Relaxed structures: In4Te2SeS

Hydrostatic pressure was applied to In4Te2SeS. The atoms and the lattice relaxed at each pressure.

In4Te2SeS (Fmm2), unstable to distortion according to a learned potential, relaxed in PBE (VASP):
{"group": "Fmm2", "cell": {"a": 7.052, "b": 11.868, "c": 11.964}, "sites": [["In", "8b", 0.25, 0.25, 0.2528], ["In", "8d", 0.2371, 0, 0.5017], ["S", "4a", 0, 0, 0.6592], ["Se", "4a", 0, 0, 0.3285], ["Te", "8c", 0, 0.182, 0.0016]]}

In4Te2SeS (Fmm2), at 1 GPa, relaxed in PBEsol (Quantum ESPRESSO):
{"group": "Fmm2", "cell": {"a": 6.918, "b": 11.221, "c": 11.109}, "sites": [["In", "8b", 0.25, 0.25, 0.2491], ["In", "8d", 0.2368, 0, 0.4967], ["S", "4a", 0, 0, 0.3261], ["Se", "4a", 0, 0, 0.6831], ["Te", "8c", 0, 0.1915, 0.9996]]}

In4Te2SeS (Fmm2), at 1 GPa, relaxed in PBE (VASP):
{"group": "Fmm2", "cell": {"a": 6.996, "b": 11.642, "c": 11.758}, "sites": [["In", "8b", 0.25, 0.25, 0.2522], ["In", "8d", 0.237, 0, 0.5021], ["S", "4a", 0, 0, 0.6632], ["Se", "4a", 0, 0, 0.3253], ["Te", "8c", 0, 0.1852, 0.0015]]}

In4Te2SeS (Fmm2), at 2 GPa, relaxed in PBEsol (Quantum ESPRESSO):
{"group": "Fmm2", "cell": {"a": 6.894, "b": 11.083, "c": 10.967}, "sites": [["In", "8b", 0.25, 0.25, 0.2494], ["In", "8d", 0.2365, 0, 0.4964], ["S", "4a", 0, 0, 0.323], ["Se", "4a", 0, 0, 0.6856], ["Te", "8c", 0, 0.1934, 0.9999]]}

In4Te2SeS (Fmm2), at 2 GPa, relaxed in PBE (VASP):
{"group": "Fmm2", "cell": {"a": 6.956, "b": 11.464, "c": 11.533}, "sites": [["In", "8b", 0.25, 0.25, 0.2518], ["In", "8d", 0.2368, 0, 0.5024], ["S", "4a", 0, 0, 0.6674], ["Se", "4a", 0, 0, 0.3217], ["Te", "8c", 0, 0.1878, 0.0012]]}

In4Te2SeS (Fmm2), at 4 GPa, relaxed in PBEsol (Quantum ESPRESSO):
{"group": "Fmm2", "cell": {"a": 6.85, "b": 10.875, "c": 10.711}, "sites": [["In", "8b", 0.25, 0.25, 0.2501], ["In", "8d", 0.2363, 0, 0.4955], ["S", "4a", 0, 0, 0.3172], ["Se", "4a", 0, 0, 0.6899], ["Te", "8c", 0, 0.1971, 0.0009]]}

In4Te2SeS (Fmm2), at 4 GPa, relaxed in PBE (VASP):
{"group": "Fmm2", "cell": {"a": 6.951, "b": 11.164, "c": 11.045}, "sites": [["In", "8b", 0.25, 0.25, 0.2494], ["In", "8d", 0.2366, 0, 0.4963], ["S", "4a", 0, 0, 0.3234], ["Se", "4a", 0, 0, 0.6852], ["Te", "8c", 0, 0.1928, 0]]}
